Relaxed structures: Pb4SnSTe2Se2

In Pb4SnSTe2Se2, every Pb atom was replaced by Ge or Cd. Each began in the structure of Pb4SnSTe2Se2, and the atoms and the lattice relaxed within its symmetry.

Pb4SnSTe2Se2 (C2/m), unstable to distortion according to a learned potential, relaxed in r2SCAN (VASP):
{"group": "C2/m", "cell": {"a": 13.951, "b": 6.3, "c": 9.857, "beta": 134.9}, "sites": [["Pb", "4i", 0.101, 0, 0.8231], ["Pb", "4i", 0.1997, 0.5, 0.6111], ["S", "2a", 0, 0, 0], ["Se", "4i", 0.0914, 0.5, 0.7997], ["Sn", "2b", 0, 0.5, 0], ["Te", "4i", 0.1986, 0, 0.6003]]}

Pb4SnSTe2Se2 (C2/m), unstable to distortion according to a learned potential, relaxed in PBEsol (VASP):
{"group": "C2/m", "cell": {"a": 13.768, "b": 6.216, "c": 9.734, "beta": 134.91}, "sites": [["Pb", "4i", 0.1026, 0, 0.8236], ["Pb", "4i", 0.2016, 0.5, 0.6146], ["S", "2a", 0, 0, 0], ["Se", "4i", 0.0904, 0.5, 0.7984], ["Sn", "2b", 0, 0.5, 0], ["Te", "4i", 0.198, 0, 0.5994]]}

Ge4SnSTe2Se2 (C2/m), unstable to distortion according to a learned potential, relaxed in PBEsol (VASP):
{"group": "C2/m", "cell": {"a": 12.853, "b": 5.754, "c": 9.05, "beta": 134.68}, "sites": [["Ge", "4i", 0.1009, 0, 0.8257], ["Ge", "4i", 0.1922, 0.5, 0.5961], ["S", "2a", 0, 0, 0], ["Se", "4i", 0.0936, 0.5, 0.787], ["Sn", "2b", 0, 0.5, 0], ["Te", "4i", 0.1851, 0, 0.5836]]}

Cd4SnSTe2Se2 (C2/m), unstable to distortion according to a learned potential, relaxed in r2SCAN (VASP):
{"group": "C2/m", "cell": {"a": 13.077, "b": 5.88, "c": 9.3, "beta": 134.57}, "sites": [["Cd", "4i", 0.1078, 0, 0.8301], ["Cd", "4i", 0.2104, 0.5, 0.6264], ["S", "2a", 0, 0, 0], ["Se", "4i", 0.109, 0.5, 0.8085], ["Sn", "2b", 0, 0.5, 0], ["Te", "4i", 0.1876, 0, 0.5792]]}

Cd4SnSTe2Se2 (C2/m), unstable to distortion according to a learned potential, relaxed in PBEsol (VASP):
{"group": "C2/m", "cell": {"a": 12.923, "b": 5.79, "c": 9.177, "beta": 134.6}, "sites": [["Cd", "4i", 0.1099, 0, 0.8318], ["Cd", "4i", 0.2083, 0.5, 0.6216], ["S", "2a", 0, 0, 0], ["Se", "4i", 0.1039, 0.5, 0.8036], ["Sn", "2b", 0, 0.5, 0], ["Te", "4i", 0.1875, 0, 0.5827]]}

Cd4SnSTe2Se2 (C2/m), held on the lattice of Pb4SnSTe2Se2, relaxed in r2SCAN (VASP):
{"group": "C2/m", "cell": {"a": 13.953, "b": 6.298, "c": 9.856, "beta": 134.9}, "sites": [["Cd", "4i", 0.1023, 0, 0.8314], ["Cd", "4i", 0.2306, 0.5, 0.6543], ["S", "2a", 0, 0, 0], ["Se", "4i", 0.1323, 0.5, 0.8335], ["Sn", "2b", 0, 0.5, 0], ["Te", "4i", 0.1892, 0, 0.5649]]}

Cd4SnSTe2Se2 (C2/m), held on the lattice of Pb4SnSTe2Se2, relaxed in PBEsol (VASP):
{"group": "C2/m", "cell": {"a": 13.769, "b": 6.215, "c": 9.736, "beta": 134.92}, "sites": [["Cd", "4i", 0.102, 0, 0.8301], ["Cd", "4i", 0.2295, 0.5, 0.6536], ["S", "2a", 0, 0, 0], ["Se", "4i", 0.13, 0.5, 0.8325], ["Sn", "2b", 0, 0.5, 0], ["Te", "4i", 0.1892, 0, 0.5658]]}
